Computed properties of Ba4Zn2Bi3P (Cm)

This crystal was modelled from Ba2ZnAs2 (Ibam) by replacing 25% of the As by P in an ordered pattern, then replacing As by Bi.

The geometry is from HSE06 (our DFT code, 420 eV cutoff) under symmetry constraints. Values from r2SCAN (our DFT code) and the machine-learned potential MACE-MPA-0 follow a separate relaxation.

Computing times, on virtual CPUs of a shared AMD EPYC server
Method | k-points | One run
HSE06 (our DFT code) | 5×5×5 | 64 s on 8 CPUs
HSE06 (VASP) | 3×3×3 | not given
r2SCAN (our DFT code) | 5×5×5 | 2.7 min on 1 CPU
rSCAN (VASP) | 5×5×5 | not given
PBEsol0 (VASP) | 3×3×3 | not given
MACE-MPA-0 | n/a | under 1 s on 1 CPU
One run is the wall time to compute the 10-atom cell from scratch, at fixed geometry with those k-points, plus any analysis of its bands, orbitals and charges, which differs between methods. Semilocal runs correct the energies, forces and stresses of HSE06 (VASP) for a coarse k-mesh, and a single run's time leaves them out.

Spin-orbit coupling is left out of the properties listed below, though the crystal holds Bi. The formation energy's elemental references include orthorhombic P.

Property | Method and value
Band gap (eV) | HSE06 gives 0.78, r2SCAN gives 0.60
Formation energy (eV/atom) | HSE06 gives −0.918, r2SCAN gives −0.953, MACE-MPA-0 gives −0.760
Volume per atom (Å³) | HSE06 gives 35.64, r2SCAN gives 35.70, MACE-MPA-0 gives 36.09
Bulk modulus (GPa) | MACE-MPA-0 gives 31

In HSE06 the gap is indirect; the valence edge is mainly Bi p. The hybrid PBEsol0 in the program VASP disagrees on the band gap, giving 1.35 eV. PBEsol in our DFT code disagrees on the band gap, giving 0.27 eV.

At 0 K, PBEsol in our DFT code finds no imaginary vibration at the zone centre.

The crystal is monoclinic (Cm). Its primitive cell in POSCAR format:
Ba4Zn2Bi3P
1.0
-3.7794 7.1256 3.4811
3.7794 -7.1256 3.4811
3.4841 6.9755 -3.4811
Zn P Bi Ba
2 1 3 4
Direct
0.739 0.7391 0.0193
0.2801 0.2802 0.0193
0.6028 0.7056 0.3084
0.3862 0.2838 0.67
0.8891 0.2047 0.0939
0.1144 0.8019 0.9163
0.8516 0.7105 0.5622
0.135 0.3014 0.4365
0.632 0.1786 0.8106
0.3697 0.7939 0.1636